TiSnTaTe6 (P3m1)

This crystal was built from TiSnTaSe6 (P3m1; itself made from SnSe2 by substitution) by replacing Se by Te.

How was it computed?
r2SCAN+D3(BJ): meta-GGA DFT (our DFT code), gave the structure
HSE06+D3(BJ): hybrid DFT (our DFT code), relaxed for itself
rVV10: plane-wave DFT (our DFT code), relaxed for itself
LDA: plane-wave DFT (VASP), at the r2SCAN+D3(BJ) geometry

Computing times, on virtual CPUs of a shared AMD EPYC server
Method | k-points | One run
r2SCAN+D3(BJ) (our DFT code) | 10×10×2 | 92 s on 1 CPU
r2SCAN+D3(BJ) (VASP) | 10×10×2 | not given
rVV10 (our DFT code) | 10×10×2 | 52 s on 1 CPU
LDA (VASP) | 10×10×2 | not given
r2SCAN (our DFT code) | 10×10×2 | 58 s on 1 CPU
SCAN+rVV10 (VASP) | 10×10×2 | not given
HSE06+D3(BJ) (our DFT code) | 10×10×2 | 73 s on 8 CPUs
One run is the wall time to compute the 9-atom cell from scratch, at fixed geometry with those k-points, plus any analysis of its bands, orbitals and charges, which differs between methods.

HSE06+D3(BJ) (our DFT code): In tests on layered crystals, this functional made a layer's own lattice about 1% too small, and put the layers about 3% too close. HSE06+D3(BJ) tends to make a metal's bands too wide and its moments too large, so a GGA is often nearer to measurement. The density of states is a broadened average over interpolated bands, and can be 20% or more from the value at the Fermi level itself.

Where are the atoms?
The crystal is trigonal (P3m1). Its primitive cell in POSCAR format:
TiSnTaTe6
1.0
3.8687 0 0
-1.9343 3.3504 0
0 0 20.1914
Ti Te Sn Ta
1 6 1 1
Direct
0 0 0.9968
0.6667 0.3333 0.2413
0.3333 0.6667 0.0787
0.6667 0.3333 0.5856
0.3333 0.6667 0.4234
0.6667 0.3333 0.9146
0.3333 0.6667 0.7564
0 0 0.3321
0 0 0.6712

What does the calculation predict?
Formation energy (eV/atom): r2SCAN+D3(BJ) gives −0.411, HSE06+D3(BJ) gives −0.412, rVV10 gives −0.277
Volume per atom (Å³): r2SCAN+D3(BJ) gives 29.08, HSE06+D3(BJ) gives 26.33, rVV10 gives 29.94
Density of states at E_F (states/eV per atom): r2SCAN+D3(BJ) gives 0.53, HSE06+D3(BJ) gives 0.41, rVV10 gives 0.74, LDA gives 0.66

It has no band gap in r2SCAN+D3(BJ), and the states at the Fermi level are mainly Te p, Ta d and Ti d. It has none in HSE06+D3(BJ) either.